Crystal record: SrMgCdSi2 (P42/mmc)

This crystal was modelled from SrMgZnSi2 (I-4m2) by rearranging the Mg and Zn atoms into a pattern of space group P42/mmc, then replacing Zn by Cd.

Method
PBEsol: plane-wave DFT (VASP), gave the structure
HSE06: hybrid DFT (VASP), at the PBEsol geometry
PET-OMat-S: machine-learned potential, relaxed for itself
r2SCAN: meta-GGA DFT (GPAW), relaxed for itself

Computing times, on virtual CPUs of a shared Intel Xeon server
Method | k-points | One run
PBEsol (VASP) | 7×7×3 | not given
r2SCAN (GPAW) | 7×7×3 | 5.3 min on 8 CPUs
TM (VASP) | 7×7×3 | not given
HSE06 (VASP) | 8×8×4 | not given
PET-OMat-S | n/a | under 1 s on 1 CPU
One run is the wall time to compute the 10-atom cell from scratch, at fixed geometry with those k-points, plus any analysis of its bands, orbitals and charges, which differs between methods. HSE06 (VASP) takes its exact exchange from every second k-point along each axis.

HSE06 tends to make a metal's bands too wide and its moments too large, so a GGA is often nearer to measurement. The density of states is a broadened average over interpolated bands, and can be 20% or more from the value at the Fermi level itself.

Structure
The crystal is tetragonal (P42/mmc). Its primitive cell in POSCAR format:
SrMgCdSi2
1.0
4.4369 0 0
0 4.4369 0
0 0 11.1039
Mg Cd Si Sr
2 2 4 2
Direct
0 0.5 0.75
0 0.5 0.25
0.5 0 0.25
0.5 0 0.75
0.5 0.5 0.8921
0 0 0.3921
0 0 0.6079
0.5 0.5 0.1079
0 0 0
0.5 0.5 0.5

Stability
At 0 K, PBEsol finds no imaginary vibration at the zone centre.

Properties
Formation energy (eV/atom): PBEsol gives −0.320, PET-OMat-S gives −0.286
Volume per atom (Å³): PBEsol gives 21.86, PET-OMat-S gives 22.72, r2SCAN gives 22.40
Bulk modulus (GPa): PBEsol gives 58, PET-OMat-S gives 52, r2SCAN gives 59
Density of states at E_F (states/eV per atom): PBEsol gives 0.35, HSE06 gives 0.20, r2SCAN gives 0.31
Shear modulus (GPa): PBEsol gives 32, PET-OMat-S gives 30, r2SCAN gives 37
Debye temperature from elasticity (K): PBEsol gives 325, PET-OMat-S gives 316, r2SCAN gives 350
Highest phonon at Γ (cm⁻¹): PBEsol gives 391, PET-OMat-S gives 385

It has no band gap in PBEsol. It has none in HSE06 either.